Relaxed structures: NbSi4C5

A uniaxial stress strained NbSi4C5 along [001]. Positive strain is tensile. Indices refer to the conventional cell of the ordered crystal (I-4m2). The atoms and the rest of the lattice relaxed, so that the only stress is the imposed one.

NbSi4C5 (I-4m2), -0.5% uniaxial strain along [001], relaxed in PBE (Quantum ESPRESSO):
{"group": "I-4m2", "cell": {"a": 3.142, "c": 22.769}, "sites": [["C", "2a", 0, 0, 0], ["C", "4e", 0, 0, 0.19], ["C", "4e", 0, 0, 0.4052], ["Nb", "2c", 0, 0.5, 0.25], ["Si", "4f", 0, 0.5, 0.0472], ["Si", "4f", 0, 0.5, 0.6429]]}

NbSi4C5 (I-4m2), +0.5% uniaxial strain along [001], relaxed in PBE (Quantum ESPRESSO):
{"group": "I-4m2", "cell": {"a": 3.132, "c": 22.997}, "sites": [["C", "2a", 0, 0, 0], ["C", "4e", 0, 0, 0.1899], ["C", "4e", 0, 0, 0.4053], ["Nb", "2c", 0, 0.5, 0.25], ["Si", "4f", 0, 0.5, 0.0472], ["Si", "4f", 0, 0.5, 0.6428]]}

NbSi4C5 (I-4m2), +1% uniaxial strain along [001], relaxed in PBE (Quantum ESPRESSO):
{"group": "I-4m2", "cell": {"a": 3.128, "c": 23.112}, "sites": [["C", "2a", 0, 0, 0], ["C", "4e", 0, 0, 0.1899], ["C", "4e", 0, 0, 0.4053], ["Nb", "2c", 0, 0.5, 0.25], ["Si", "4f", 0, 0.5, 0.0472], ["Si", "4f", 0, 0.5, 0.6427]]}

NbSi4C5 (I-4m2), +1% uniaxial strain along [001], other dimensions held, relaxed in PBE (Quantum ESPRESSO):
{"group": "I-4m2", "cell": {"a": 3.137, "c": 23.112}, "sites": [["C", "2a", 0, 0, 0], ["C", "4e", 0, 0, 0.19], ["C", "4e", 0, 0, 0.4053], ["Nb", "2c", 0, 0.5, 0.25], ["Si", "4f", 0, 0.5, 0.0472], ["Si", "4f", 0, 0.5, 0.6428]]}
